Relaxed structures: In2PSb

One point defect at a time was put into In2PSb: P vacancy (site 1 of 3); P vacancy (site 2 of 3); Sb interstitial. The perfect cell has 24 atoms. Its lattice was held, and the atoms relaxed.

In2PSb (Pm), relaxed in r2SCAN:
{"group": "Pm", "cell": {"a": 6.199, "b": 4.407, "c": 13.241, "beta": 90.03}, "sites": [["In", "1a", 0.0224, 0, 0.336], ["In", "1a", 0.0231, 0, 0.677], ["In", "1a", 0.9778, 0, 0.9831], ["In", "1b", 0.4744, 0.5, 0.5043], ["In", "1b", 0.4773, 0.5, 0.1808], ["In", "1b", 0.5222, 0.5, 0.8189], ["P", "1a", 0.7495, 0, 0.8227], ["P", "1b", 0.2457, 0.5, 0.3413], ["P", "1b", 0.2519, 0.5, 0.6699], ["Sb", "1a", 0.7502, 0, 0.167], ["Sb", "1a", 0.7516, 0, 0.5059], ["Sb", "1b", 0.2538, 0.5, 0.993]]}

In2PSb (Pm), relaxed in PBEsol:
{"group": "Pm", "cell": {"a": 6.171, "b": 4.38, "c": 13.187, "beta": 90.03}, "sites": [["In", "1a", 0.0222, 0, 0.336], ["In", "1a", 0.0238, 0, 0.677], ["In", "1a", 0.9772, 0, 0.9825], ["In", "1b", 0.4739, 0.5, 0.5046], ["In", "1b", 0.4763, 0.5, 0.1813], ["In", "1b", 0.5225, 0.5, 0.8187], ["P", "1a", 0.7493, 0, 0.8223], ["P", "1b", 0.2454, 0.5, 0.3416], ["P", "1b", 0.2518, 0.5, 0.67], ["Sb", "1a", 0.7509, 0, 0.1667], ["Sb", "1a", 0.7517, 0, 0.5061], ["Sb", "1b", 0.2549, 0.5, 0.9931]]}

In2PSb (Pm), relaxed in r2SCAN+rVV10:
{"group": "Pm", "cell": {"a": 6.167, "b": 4.389, "c": 13.184, "beta": 90.03}, "sites": [["In", "1a", 0.0223, 0, 0.3358], ["In", "1a", 0.0235, 0, 0.677], ["In", "1a", 0.9778, 0, 0.9829], ["In", "1b", 0.4743, 0.5, 0.5044], ["In", "1b", 0.477, 0.5, 0.181], ["In", "1b", 0.5225, 0.5, 0.819], ["P", "1a", 0.7492, 0, 0.8225], ["P", "1b", 0.2454, 0.5, 0.3415], ["P", "1b", 0.2517, 0.5, 0.67], ["Sb", "1a", 0.7503, 0, 0.1669], ["Sb", "1a", 0.7517, 0, 0.5059], ["Sb", "1b", 0.2542, 0.5, 0.993]]}

A neutral P vacancy (site 1 of 3) in In2PSb (Pm), 24-atom cell, spin-polarized, relaxed in r2SCAN:
23
Lattice="-6.1987 4.4074 -0.0014 6.1987 4.4074 0.0014 -0.0029 -4.4074 -13.2409" pbc="T T T"
Sb -1.454 2.204 -13.208
Sb 1.733 -0.272 -11.01
Sb -4.465 0.272 -11.012
In 3.04 2.204 -10.853
In -2.219 2.204 -10.361
In -0.373 0.03 -9.121
In -0.373 4.378 -9.121
P 4.579 2.204 -8.778
Sb 1.362 0.111 -6.747
Sb 1.362 4.296 -6.747
In 3.256 2.204 -6.57
In -3.384 2.204 -6.212
P -1.605 2.204 -4.376
P 4.642 2.204 -4.367
In -0.132 0.004 -4.325
In -0.132 4.403 -4.325
P -4.627 4.433 -2.375
P 1.572 4.382 -2.374
In -3.234 2.204 -2.326
In 3.042 2.204 -2.318
In 0.238 4.365 -0.184
In -5.961 4.45 -0.186
Sb -1.574 2.204 -0.038

A neutral P vacancy (site 1 of 3) in In2PSb (Pm), 24-atom cell, spin-polarized, relaxed in PBEsol:
23
Lattice="-6.1706 4.3797 -0.0015 6.1706 4.3797 0.0015 -0.0032 -4.3797 -13.1866" pbc="T T T"
Sb -1.485 2.19 -13.112
Sb 1.729 -0.308 -10.974
Sb -4.441 0.308 -10.975
In 3.007 2.19 -10.802
In -2.169 2.19 -10.244
In -0.354 0.015 -9.071
In -0.354 4.365 -9.071
P 4.543 2.19 -8.733
Sb 1.355 0.102 -6.724
Sb 1.355 4.278 -6.724
In 3.231 2.19 -6.531
In -3.285 2.19 -6.3
P -1.591 2.19 -4.379
In -0.135 -0.001 -4.31
P 4.611 2.19 -4.337
In -0.135 4.381 -4.31
P -4.614 4.4 -2.365
P 1.557 4.36 -2.363
In -3.217 2.19 -2.343
In 3.015 2.19 -2.298
In 0.224 4.343 -0.186
In -5.947 4.417 -0.188
Sb -1.588 2.19 -0.033

A neutral P vacancy (site 1 of 3) in In2PSb (Pm), 24-atom cell, spin-polarized, relaxed in r2SCAN+rVV10:
23
Lattice="-6.1666 4.3886 -0.0017 6.1666 4.3886 0.0017 -0.0036 -4.3886 -13.1843" pbc="T T T"
Sb -1.457 2.194 -13.125
Sb 1.716 -0.282 -10.953
Sb -4.451 0.282 -10.955
In 3.016 2.194 -10.795
In -2.209 2.194 -10.279
In -0.39 0.049 -9.075
In -0.39 4.34 -9.075
P 4.562 2.194 -8.734
Sb 1.356 0.109 -6.732
Sb 1.356 4.28 -6.732
In 3.24 2.194 -6.538
In -3.333 2.194 -6.249
P -1.593 2.194 -4.378
In -0.127 0.003 -4.315
P 4.62 2.194 -4.341
In -0.127 4.385 -4.315
P -4.601 4.414 -2.368
P 1.565 4.363 -2.366
In -3.214 2.194 -2.33
In 3.03 2.194 -2.296
In 0.242 4.347 -0.18
In -5.925 4.43 -0.182
Sb -1.576 2.194 -0.035

A neutral P vacancy (site 2 of 3) in In2PSb (Pm), 24-atom cell, spin-polarized, relaxed in r2SCAN:
23
Lattice="-6.1987 4.4074 -0.0014 6.1987 4.4074 0.0014 -0.0029 -4.4074 -13.2409" pbc="T T T"
Sb -4.641 0.046 -11.062
Sb 1.558 -0.046 -11.06
In 3.202 2.204 -10.846
In -2.88 2.204 -10.677
In -0.058 -0.052 -8.751
In -0.058 4.46 -8.751
P 4.661 2.204 -8.735
P -1.381 2.204 -8.554
In 3.12 2.204 -6.61
Sb 1.73 -0.234 -6.54
Sb 1.73 4.641 -6.54
In -2.242 2.204 -6
In -0.304 0.028 -4.568
In -0.304 4.38 -4.568
P 4.561 2.204 -4.439
P 1.385 4.337 -2.493
P -4.814 4.478 -2.495
In 2.951 2.204 -2.426
In -3.64 2.204 -2.18
In 0.103 -0.003 -0.264
In 0.103 4.41 -0.264
Sb -1.631 2.204 -0.164
Sb -1.616 6.611 -0.05

A neutral P vacancy (site 2 of 3) in In2PSb (Pm), 24-atom cell, spin-polarized, relaxed in PBEsol:
23
Lattice="-6.1706 4.3797 -0.0015 6.1706 4.3797 0.0015 -0.0032 -4.3797 -13.1866" pbc="T T T"
Sb -4.636 0.039 -11.016
Sb 1.535 -0.039 -11.015
In 3.221 2.19 -10.823
In -2.863 2.19 -10.594
In -0.069 -0.05 -8.699
P 4.628 2.19 -8.69
In -0.069 4.429 -8.699
P -1.398 2.19 -8.454
In 3.085 2.19 -6.574
Sb 1.723 -0.265 -6.505
Sb 1.723 4.645 -6.505
In -2.202 2.19 -5.867
In -0.315 0.03 -4.541
In -0.315 4.349 -4.541
P 4.527 2.19 -4.416
P 1.377 4.319 -2.504
P -4.794 4.44 -2.506
In -3.516 2.19 -2.35
In 2.908 2.19 -2.423
In -6.051 4.363 -0.282
In 0.12 4.396 -0.281
Sb -1.627 2.19 -0.198
Sb -1.639 6.57 -0.031

A neutral P vacancy (site 2 of 3) in In2PSb (Pm), 24-atom cell, spin-polarized, relaxed in r2SCAN+rVV10:
23
Lattice="-6.1666 4.3886 -0.0017 6.1666 4.3886 0.0017 -0.0036 -4.3886 -13.1843" pbc="T T T"
Sb -4.621 0.046 -11.016
Sb 1.546 -0.046 -11.014
In 3.187 2.194 -10.815
In -2.866 2.194 -10.611
In -0.06 -0.052 -8.71
P 4.632 2.194 -8.701
In -0.06 4.441 -8.71
P -1.38 2.194 -8.484
In 3.098 2.194 -6.58
Sb 1.722 -0.241 -6.507
Sb 1.722 4.63 -6.507
In -2.225 2.194 -5.924
In -0.311 0.04 -4.544
In -0.311 4.348 -4.544
P 4.543 2.194 -4.419
P 1.38 4.319 -2.492
P -4.786 4.458 -2.494
In 2.935 2.194 -2.414
In -3.594 2.194 -2.239
In 0.104 -0.003 -0.269
In 0.104 4.392 -0.269
Sb -1.629 2.194 -0.191
Sb -1.613 6.583 -0.039

A neutral Sb interstitial in In2PSb (Pm), 24-atom cell, relaxed in r2SCAN:
25
Lattice="-6.1987 4.4074 -0.0014 6.1987 4.4074 0.0014 -0.0029 -4.4074 -13.2409" pbc="T T T"
Sb -1.747 -2.064 -13.23
Sb 1.713 -0.77 -11.559
Sb -4.686 -0.252 -10.99
In -2.522 1.615 -10.762
In -0.973 -0.94 -10.591
In 2.026 1.533 -10.062
In -0.204 4.628 -8.863
P 4.187 1.958 -8.824
P -1.6 2.544 -8.476
Sb 0.028 0.641 -8.232
Sb 1.525 4.787 -6.653
In 3.495 2.782 -6.511
In -3.084 2.642 -6.388
Sb 1.721 0.637 -6.02
In -0.095 4.648 -4.381
P -1.602 2.523 -4.278
P 4.776 2.509 -4.305
In -0.186 0.351 -4.008
P 1.686 4.588 -2.568
In 3.061 2.394 -2.36
In -3.29 2.466 -2.334
P -4.638 4.679 -2.164
In 0.175 4.332 -0.59
In 0.065 0.225 -0.105
Sb -1.385 6.636 -0.111

A neutral Sb interstitial in In2PSb (Pm), 24-atom cell, relaxed in PBEsol:
25
Lattice="-6.1706 4.3797 -0.0015 6.1706 4.3797 0.0015 -0.0032 -4.3797 -13.1866" pbc="T T T"
Sb -1.8 -2.053 -13.182
Sb 1.648 -0.959 -11.548
Sb 1.552 4.005 -10.949
In -2.46 1.543 -10.666
In -1.019 -1.04 -10.555
In 1.905 1.329 -10
P 4.104 1.814 -8.817
In -0.153 4.555 -8.837
P -1.583 2.501 -8.407
Sb -0.098 0.504 -8.016
In 3.701 3.021 -6.607
Sb 1.545 4.847 -6.63
In -3.113 2.786 -6.358
Sb 1.799 0.876 -5.983
In -0.093 4.623 -4.374
P -1.596 2.518 -4.286
P 4.775 2.516 -4.316
In -0.137 0.369 -4.027
P 1.666 4.582 -2.55
In 3.06 2.412 -2.371
In -3.292 2.483 -2.366
P -4.614 4.688 -2.141
In 0.131 4.313 -0.593
In 0.08 0.267 -0.074
Sb -1.39 6.626 -0.079

A neutral Sb interstitial in In2PSb (Pm), 24-atom cell, relaxed in r2SCAN+rVV10:
25
Lattice="-6.1666 4.3886 -0.0017 6.1666 4.3886 0.0017 -0.0036 -4.3886 -13.1843" pbc="T T T"
Sb -1.773 -2.086 -13.176
Sb 1.685 -0.842 -11.521
Sb -4.645 -0.322 -10.941
In -2.496 1.577 -10.701
In -0.994 -0.985 -10.567
In 1.938 1.43 -9.98
P 4.131 1.894 -8.811
In -0.186 4.591 -8.834
P -1.594 2.522 -8.429
Sb -0.052 0.565 -8.077
Sb 1.531 4.833 -6.638
In 3.592 2.916 -6.547
In -3.097 2.737 -6.362
Sb 1.76 0.785 -5.971
In -0.089 4.629 -4.379
P -1.6 2.524 -4.271
P 4.782 2.519 -4.305
In -0.158 0.374 -3.994
P 1.68 4.57 -2.565
In 3.066 2.396 -2.366
In -3.289 2.47 -2.341
P -4.607 4.681 -2.135
In 0.161 4.278 -0.604
In 0.067 0.215 -0.085
Sb -1.369 6.589 -0.108
